Relaxed structures from a DFT study of F on P's site in InP (F-43m); neutral, F relaxed off the site, like an interstitial beside a vacancy

They can include metastable forms, forms that only their symmetry keeps from distorting, and reference structures, such as a clean host or a free molecule. Many lattices were held, and may come from another functional.

A supercell with the defect (1 F, 32 In and 31 P atoms), relaxed in r2SCAN:
64
Lattice="0 11.8937 0 -11.8937 0 0 0 0 11.8937" pbc="T T T"
In -2.954 2.975 0.024
In -9.311 2.983 0.387
P -7.386 10.348 1.443
F -10.386 0.32 1.47
P -4.46 1.489 1.484
P -7.465 4.47 1.495
P -1.457 4.471 1.472
P -10.408 7.406 1.484
P -4.46 7.397 1.484
P -1.529 10.353 1.524
In -11.511 2.986 2.587
In -5.97 2.976 2.948
In -2.926 0.064 2.991
In -2.965 5.908 2.979
In -8.875 5.983 3.02
In -5.892 8.916 2.986
In -0.007 8.864 2.978
In -8.881 11.663 3.009
P -1.297 1.601 4.267
P -7.499 1.468 4.391
P -10.396 4.471 4.428
P -4.465 4.43 4.457
P -1.506 7.415 4.477
P -7.394 7.475 4.498
P -10.447 10.352 4.501
P -4.432 10.455 4.455
In -5.959 0.024 5.936
In -0.02 0.064 5.896
In -2.899 2.942 5.869
In -8.948 2.975 5.925
In -0.009 5.908 5.936
In -2.979 8.938 5.95
In -5.935 5.925 5.961
In -8.911 8.917 6.003
P -10.408 1.489 7.431
P -4.461 1.521 7.432
P -7.435 4.429 7.427
P -1.487 4.43 7.435
P -10.408 7.397 7.431
P -4.461 7.442 7.431
P -1.485 10.455 7.403
P -7.436 10.455 7.458
In -2.965 0.024 8.93
In -11.872 2.975 8.941
In -8.917 5.908 8.93
In -2.991 5.925 8.905
In -5.946 8.938 8.917
In -0.016 8.917 8.863
In -8.904 0.064 8.969
In -6.028 2.941 8.998
P -4.457 4.429 10.405
P -10.419 4.47 10.435
P -7.415 7.413 10.385
P -1.529 7.476 10.364
P -10.366 10.349 10.358
P -4.488 10.455 10.407
P -1.419 1.467 10.471
P -7.625 1.599 10.595
In -0.05 5.984 11.845
In -5.999 0.064 11.875
In -5.96 5.908 11.888
In -8.917 8.863 11.888
In -3.032 8.918 11.882
In -0.033 11.666 11.857

A supercell with the defect (1 F, 108 In and 107 P atoms), relaxed in r2SCAN:
216
Lattice="0 17.8406 0 -17.8406 0 0 0 0 17.8406" pbc="T T T"
In -5.942 0.009 0.003
In -8.929 2.973 0.006
In -2.944 2.987 0.026
In -11.919 5.939 0.007
In -5.938 5.934 -0.002
In -14.874 8.918 0.006
In -8.92 8.902 0
In -8.936 14.893 0
In -15.268 2.985 0.398
F -16.304 0.327 1.444
P -13.335 16.281 1.448
P -10.422 1.488 1.488
P -4.445 1.488 1.485
P -13.418 4.475 1.495
P -7.434 4.457 1.486
P -1.454 4.479 1.478
P -16.355 7.43 1.487
P -10.414 7.426 1.488
P -4.455 7.426 1.484
P -13.374 10.403 1.487
P -7.433 10.394 1.486
P -1.495 10.404 1.487
P -16.354 13.348 1.486
P -10.387 13.363 1.48
P -4.476 13.368 1.493
P -1.52 16.293 1.522
P -7.434 16.364 1.487
In -17.446 2.995 2.576
In -11.923 2.988 2.946
In -8.926 0.008 2.97
In -2.916 0.058 2.987
In -5.94 2.973 2.966
In -8.93 5.935 2.974
In -2.951 5.941 2.968
In -14.831 5.991 3.009
In -17.835 8.918 2.967
In -11.872 8.935 2.977
In -5.948 8.902 2.973
In -14.857 11.877 2.984
In -8.894 11.895 2.98
In -2.986 11.879 2.977
In -11.86 14.829 2.984
In -0.007 14.808 2.981
In -5.931 14.893 2.973
In -14.827 17.608 3
P -1.272 1.591 4.244
P -13.46 1.473 4.379
P -16.346 4.478 4.425
P -4.439 4.452 4.446
P -4.427 16.387 4.445
P -7.431 1.489 4.455
P -10.426 4.448 4.457
P -7.433 7.414 4.463
P -1.486 7.442 4.459
P -13.355 7.477 4.486
P -16.355 10.404 4.467
P -10.385 10.415 4.47
P -4.473 10.398 4.465
P -13.372 13.368 4.469
P -7.421 13.403 4.462
P -1.504 13.357 4.477
P -16.39 16.292 4.495
P -10.411 16.358 4.458
In -2.852 2.96 5.824
In -11.935 0.008 5.906
In -5.925 0.016 5.939
In -0.015 0.058 5.889
In -14.894 2.987 5.917
In -8.927 2.969 5.938
In -17.836 5.941 5.923
In -5.935 5.925 5.944
In -2.978 8.916 5.95
In -5.947 11.902 5.949
In -2.972 14.884 5.945
In -11.891 5.95 5.95
In -14.864 8.936 5.969
In -8.91 8.909 5.953
In -11.88 11.889 5.963
In -0.005 11.879 5.959
In -14.858 14.836 5.975
In -8.914 14.883 5.953
P -16.353 1.489 7.418
P -10.433 1.48 7.408
P -4.394 1.517 7.366
P -13.384 4.447 7.415
P -7.433 4.447 7.43
P -1.473 4.452 7.412
P -16.352 7.425 7.427
P -10.4 7.426 7.443
P -4.461 7.423 7.434
P -7.431 10.409 7.435
P -1.493 10.397 7.445
P -16.361 13.367 7.449
P -10.4 13.393 7.441
P -4.459 13.394 7.432
P -13.383 16.359 7.429
P -7.423 16.376 7.43
P -1.472 16.388 7.4
P -13.372 10.415 7.457
In -14.872 0.009 8.915
In -8.927 0.013 8.913
In -2.967 0.016 8.898
In -17.835 2.973 8.913
In -11.903 2.969 8.914
In -5.92 2.96 8.892
In -14.867 5.934 8.911
In -8.917 5.931 8.927
In -2.972 5.924 8.907
In -11.89 8.909 8.932
In -5.947 8.915 8.919
In -0.001 8.901 8.92
In -14.863 11.898 8.943
In -8.918 11.896 8.924
In -2.976 11.902 8.919
In -11.889 14.883 8.926
In -5.947 14.88 8.92
In -0.001 14.893 8.904
P -13.386 1.488 10.41
P -7.434 1.498 10.407
P -1.483 1.489 10.404
P -10.413 4.446 10.41
P -4.458 4.447 10.406
P -16.354 4.457 10.407
P -13.379 7.412 10.409
P -7.435 7.429 10.407
P -1.49 7.413 10.405
P -16.354 10.393 10.405
P -10.406 10.409 10.411
P -4.463 10.409 10.403
P -13.38 13.403 10.42
P -7.434 13.39 10.407
P -1.489 13.403 10.393
P -16.355 16.364 10.406
P -10.41 16.375 10.416
P -4.457 16.376 10.396
In -17.838 0.008 11.898
In -11.9 0.015 11.914
In -5.94 0.013 11.9
In -14.874 2.973 11.902
In -8.951 2.958 11.924
In -2.966 2.969 11.9
In -11.899 5.923 11.908
In -5.955 5.932 11.889
In -0.002 5.935 11.903
In -14.868 8.902 11.892
In -8.924 8.915 11.896
In -2.98 8.909 11.882
In -11.893 11.901 11.894
In -5.951 11.895 11.89
In -0.007 11.895 11.867
In -14.868 14.893 11.909
In -8.921 14.879 11.894
In -2.98 14.883 11.887
P -16.356 1.488 13.395
P -10.475 1.515 13.448
P -4.435 1.48 13.406
P -13.396 4.45 13.404
P -7.437 4.446 13.385
P -1.484 4.447 13.398
P -16.357 7.426 13.386
P -10.408 7.421 13.38
P -4.47 7.426 13.372
P -13.376 10.396 13.368
P -7.438 10.409 13.379
P -1.497 10.415 13.357
P -16.348 13.363 13.36
P -10.409 13.392 13.381
P -4.468 13.393 13.373
P -13.394 16.385 13.411
P -7.443 16.375 13.383
P -1.485 16.359 13.383
In -0.005 8.935 14.844
In -0.011 14.83 14.834
In -8.942 0.015 14.873
In -2.932 0.008 14.909
In -14.853 0.054 14.92
In -17.815 2.987 14.896
In -5.941 2.968 14.875
In -14.875 5.94 14.892
In -8.935 5.923 14.871
In -2.979 5.949 14.863
In -11.892 8.913 14.864
In -5.96 8.909 14.862
In -14.864 11.877 14.854
In -8.922 11.901 14.866
In -2.989 11.889 14.852
In -11.896 14.881 14.869
In -5.953 14.883 14.861
In -12.02 2.954 14.993
P -1.514 7.477 16.327
P -16.354 10.403 16.346
P -10.396 10.396 16.348
P -4.484 10.416 16.344
P -13.364 13.353 16.336
P -1.496 13.368 16.345
P -16.315 16.283 16.309
P -7.437 1.488 16.358
P -1.404 1.472 16.434
P -10.431 4.45 16.368
P -4.443 4.446 16.357
P -16.363 4.476 16.39
P -13.383 7.441 16.356
P -7.437 7.412 16.351
P -7.447 13.403 16.352
P -10.439 16.385 16.366
P -4.456 16.359 16.356
P -13.597 1.582 16.57
In -11.948 0.054 17.826
In -0.037 5.991 17.803
In -2.996 8.936 17.836
In -11.882 11.877 17.837
In -5.971 11.899 17.835
In -0.011 11.877 17.83
In -14.859 14.806 17.832
In -3.001 14.836 17.831
In -0.022 17.611 17.805

A supercell with the defect (1 F, 32 In and 31 P atoms), relaxed in HSE06 with r2SCAN's correction to the forces for the k-mesh:
64
Lattice="0 11.8446 0 -11.8446 0 0 0 0 11.8446" pbc="T T T"
In -2.942 2.961 0.02
In -9.269 2.994 0.384
P -7.356 10.307 1.437
F -10.368 0.301 1.475
P -4.441 1.483 1.478
P -7.428 4.456 1.495
P -1.454 4.455 1.46
P -10.364 7.376 1.478
P -4.444 7.367 1.48
P -1.528 10.304 1.517
In -11.465 2.995 2.581
In -5.943 2.961 2.939
In -2.912 0.063 2.977
In -2.953 5.885 2.964
In -8.836 5.962 3.008
In -0.007 8.827 2.966
In -5.868 8.882 2.974
In -8.842 11.609 3.003
P -1.292 1.593 4.252
P -7.465 1.458 4.376
P -4.445 4.412 4.439
P -10.346 4.456 4.414
P -4.412 10.41 4.437
P -7.363 7.447 4.481
P -1.498 7.381 4.456
P -10.403 10.306 4.485
In -2.887 2.93 5.845
In -5.931 0.019 5.915
In -0.018 0.064 5.872
In -8.906 2.961 5.901
In -5.91 5.903 5.935
In -0.007 5.885 5.912
In -2.965 8.897 5.923
In -8.874 8.88 5.981
P -10.363 1.482 7.4
P -4.443 1.513 7.401
P -7.403 4.412 7.396
P -1.48 4.411 7.403
P -10.365 7.367 7.401
P -4.442 7.411 7.4
P -7.406 10.41 7.43
P -1.478 10.409 7.37
In -0.015 8.88 8.826
In -2.956 0.019 8.889
In -8.866 0.065 8.934
In -11.824 2.961 8.902
In -8.88 5.885 8.891
In -2.977 5.901 8.868
In -5.922 8.898 8.881
In -6.001 2.931 8.959
P -7.385 7.381 10.343
P -1.522 7.445 10.321
P -10.323 10.305 10.314
P -1.419 1.458 10.422
P -4.438 4.412 10.362
P -10.379 4.455 10.387
P -4.471 10.409 10.365
P -7.591 1.596 10.551
In -5.973 0.066 11.826
In -5.933 5.885 11.839
In -0.049 5.961 11.794
In -8.879 8.826 11.839
In -3.023 8.878 11.833
In -0.048 11.606 11.796

A supercell with the defect (1 F, 32 In and 31 P atoms), relaxed in PBEsol with r2SCAN's correction to the forces for the k-mesh:
64
Lattice="0 11.8636 0 -11.8636 0 0 0 0 11.8636" pbc="T T T"
In -2.948 2.965 0.022
In -9.286 2.959 0.387
P -7.372 10.326 1.435
F -10.373 0.402 1.474
P -4.448 1.481 1.48
P -7.449 4.45 1.49
P -1.45 4.449 1.472
P -10.382 7.378 1.481
P -4.45 7.376 1.482
P -1.527 10.327 1.525
In -11.471 2.962 2.572
In -5.954 2.964 2.94
In -2.913 0.069 2.989
In -2.956 5.889 2.97
In -8.852 5.962 3.014
In -0.006 8.838 2.969
In -5.879 8.899 2.977
In -8.862 11.645 3.001
P -1.289 1.612 4.253
P -7.475 1.464 4.385
P -4.455 4.418 4.446
P -10.373 4.451 4.413
P -4.419 10.429 4.443
P -1.502 7.393 4.465
P -7.377 7.458 4.486
P -10.425 10.327 4.489
In -5.941 0.022 5.923
In -0.025 0.068 5.877
In -2.891 2.935 5.854
In -8.924 2.966 5.91
In -5.922 5.912 5.945
In -0.008 5.891 5.92
In -2.972 8.912 5.934
In -8.89 8.897 5.989
P -10.38 1.481 7.411
P -4.448 1.519 7.412
P -7.416 4.418 7.407
P -1.483 4.418 7.418
P -10.382 7.377 7.414
P -4.449 7.422 7.412
P -7.416 10.427 7.442
P -1.48 10.428 7.382
In -0.015 8.898 8.843
In -2.959 0.021 8.905
In -8.877 0.066 8.948
In -11.841 2.964 8.916
In -8.896 5.889 8.909
In -2.982 5.911 8.885
In -5.932 8.911 8.896
In -6.011 2.933 8.974
P -1.523 7.457 10.34
P -10.335 10.326 10.335
P -1.421 1.464 10.439
P -10.39 4.449 10.412
P -4.445 4.418 10.379
P -7.397 7.391 10.36
P -4.478 10.427 10.38
P -7.606 1.603 10.57
In -5.984 0.066 11.841
In -0.051 5.961 11.814
In -0.037 11.645 11.826
In -5.946 5.889 11.859
In -8.896 8.834 11.86
In -3.025 8.896 11.854
